Relaxed structures: AuSbZr2O6

In AuSbZr2O6, every Sb atom was replaced by P, As or Bi. Each began in the structure of AuSbZr2O6, and the atoms and the lattice relaxed within its symmetry.

AuAsZr2O6 (P4/mmm), held on the lattice of AuSbZr2O6, relaxed in PBEsol (VASP):
{"group": "P4/mmm", "cell": {"a": 4.011, "c": 8.346}, "sites": [["As", "1c", 0.5, 0.5, 0], ["Au", "1d", 0.5, 0.5, 0.5], ["O", "1a", 0, 0, 0], ["O", "1b", 0, 0, 0.5], ["O", "4i", 0, 0.5, 0.1928], ["Zr", "2g", 0, 0, 0.2449]]}
